Crystal record: PbCrGeO5 (C2/c)

The starting structure is that of CaTiGeO5 (C2/c), with Ti replaced by Cr, and Ca replaced by Pb.

VASP relaxed the atoms and the lattice in PBE+U, with PBE PAW potentials (O, Cr_pv, Ge_d, Pb_d), a 520 eV cutoff, Gaussian smearing of 0.05 eV, U = 3.7 eV on Cr d and 5×5×4 k-points along the computed cell's own vectors. r2SCAN was run once at that geometry, with no U, from the same starting spins. Its potential for Cr has the 3p shell in the core. The spins are collinear and spin–orbit coupling is left out, so no moment has an orbital part. An atom's moment is the part within a sphere round it, so the atoms' moments needn't add up to the cell's. In a test, such moments on V to Ni lay typically 0.2 to 0.4 μB from measured ordered moments. In a test, a search of spin orders like the one below ended with antiparallel spins for three in four known antiferromagnets, and with parallel ones for seven in eight ferromagnets.

Computing times, on virtual CPUs of a shared server
Method | k-points | Work | Runs | Total CPU time
PBE+U (VASP) | 5×5×4 | 1 cell of 16 atoms, relaxed | 5 | 2.9 h
r2SCAN (VASP) | 5×5×4 | 1 cell of 16 atoms, fixed geometry | 1 | 45 min
A total includes any relaxation, mostly from another method's geometry, and further runs for band edges, spin states, other properties or references, whose cells and meshes can differ.

In a metal, r2SCAN tends to overstate moments. The PBE+U formation energy is against the pure elements, each relaxed by the same method but with no U on Cr. It includes the fitted corrections of Wang et al. (2021) that the Materials Project uses: −0.687 eV for each O and −1.999 eV for each Cr. In a test on known compounds, such values lay typically 0.05 eV per atom from measured enthalpies, and over 0.18 in one case of ten. It doesn't show whether the crystal is stable against other compounds.

Net spin moment of the 16-atom cell: PBE+U gives 4.00 μB, r2SCAN gives 4.00 μB
Formation energy: PBE+U gives −1.948 eV/atom
Volume: PBE+U gives 13.00 Å³ per atom

In PBE+U the state given has parallel spins, and no gap or one of under 0.1 eV. Its spins started with sizes of 4 μB on Cr. The crystal was first relaxed from a start with parallel spins, and one other pattern of signs was then tried at that geometry. The first state is the one given. The other had antiparallel spins that cancel, and lay 207 meV per atom of Cr above it. An order that wasn't tried may lie lower. The relaxation kept the symmetry of the atoms and their starting spins. Any distortions of under 0.02 Å were then averaged out.

The crystal is monoclinic (C2/c). Its 16-atom cell in POSCAR format:
PbCrGeO5
1.0
3.4558 -4.5402 0.0118
3.4558 4.5402 0.0118
-2.9702 0 6.616
O Cr Ge Pb
10 2 2 2
Direct
0.5611 0.4389 0.25
0.4389 0.5611 0.75
0.2566 0.1312 0.4186
0.8688 0.7434 0.0814
0.7434 0.8688 0.5814
0.1312 0.2566 0.9186
0.6077 0.1954 0.8976
0.8046 0.3923 0.6024
0.3923 0.8046 0.1024
0.1954 0.6077 0.3976
0.5 0.5 0
0.5 0.5 0.5
0.1837 0.8163 0.25
0.8163 0.1837 0.75
0.1746 0.8254 0.75
0.8254 0.1746 0.25

Spin moments in μB, in the same order of atoms:
PBE+U: −0.29 −0.29 −0.07 −0.07 −0.07 −0.07 −0.07 −0.07 −0.07 −0.07 2.65 2.65 0.01 0.01 −0.09 −0.09
r2SCAN: −0.23 −0.23 −0.04 −0.04 −0.04 −0.04 −0.05 −0.05 −0.05 −0.05 2.43 2.43 0.01 0.01 −0.06 −0.06